Relaxed structures: LiBa3N

In LiBa3N, one Li atom in 6 was replaced by Al or In. All runs used one cell of 30 atoms, in which the atoms and the lattice relaxed.

LiBa3N (P63/mmc), relaxed in r2SCAN (VASP):
{"group": "P6_3/mmc", "cell": {"a": 8.269, "c": 6.869}, "sites": [["Ba", "6h", 0.1462, 0.2923, 0.25], ["Li", "2d", "1/3", "2/3", 0.75], ["N", "2a", 0, 0, 0]]}

Al substituting for Li in LiBa3N (P63/mmc), 1 in 6, relaxed in r2SCAN (VASP):
{"group": "R32", "cell": {"a": 14.116, "c": 20.537}, "sites": [["Al", "3a", 0, 0, 0], ["Ba", "9d", 0, 0.4724, 0], ["Ba", "9e", 0, 0.1913, 0.5], ["Ba", "18f", 0.0069, 0.1848, 0.8335], ["Ba", "18f", 0.0151, 0.493, 0.6684], ["Li", "6c", 0, 0, 0.3383], ["Li", "9e", 0, 0.6724, 0.5], ["N", "18f", 0.0019, 0.3272, 0.9166]]}

Al substituting for Li in LiBa3N (P63/mmc), 1 in 6, relaxed in PBEsol (Quantum ESPRESSO):
{"group": "R32", "cell": {"a": 13.872, "c": 20.233}, "sites": [["Al", "3a", 0, 0, 0], ["Ba", "9d", 0, 0.4749, 0], ["Ba", "9e", 0, 0.1892, 0.5], ["Ba", "18f", 0.0068, 0.1832, 0.8331], ["Ba", "18f", 0.0149, 0.4942, 0.6686], ["Li", "6c", 0, 0, 0.3371], ["Li", "9e", 0, 0.6719, 0.5], ["N", "18f", 0.0019, 0.3279, 0.9166]]}

In substituting for Li in LiBa3N (P63/mmc), 1 in 6, relaxed in r2SCAN (VASP):
{"group": "R32", "cell": {"a": 14.142, "c": 20.549}, "sites": [["Ba", "9d", 0, 0.4729, 0], ["Ba", "9e", 0, 0.1911, 0.5], ["Ba", "18f", 0.0064, 0.185, 0.8336], ["Ba", "18f", 0.0135, 0.4916, 0.6682], ["In", "3a", 0, 0, 0], ["Li", "6c", 0, 0, 0.3388], ["Li", "9e", 0, 0.6722, 0.5], ["N", "18f", 0.0017, 0.3277, 0.9167]]}

In substituting for Li in LiBa3N (P63/mmc), 1 in 6, relaxed in PBEsol (Quantum ESPRESSO):
{"group": "R32", "cell": {"a": 13.904, "c": 20.247}, "sites": [["Ba", "9d", 0, 0.4755, 0], ["Ba", "9e", 0, 0.1889, 0.5], ["Ba", "18f", 0.006, 0.1835, 0.8333], ["Ba", "18f", 0.013, 0.4926, 0.6684], ["In", "3a", 0, 0, 0], ["Li", "6c", 0, 0, 0.3367], ["Li", "9e", 0, 0.6712, 0.5], ["N", "18f", 0.0015, 0.3284, 0.9166]]}
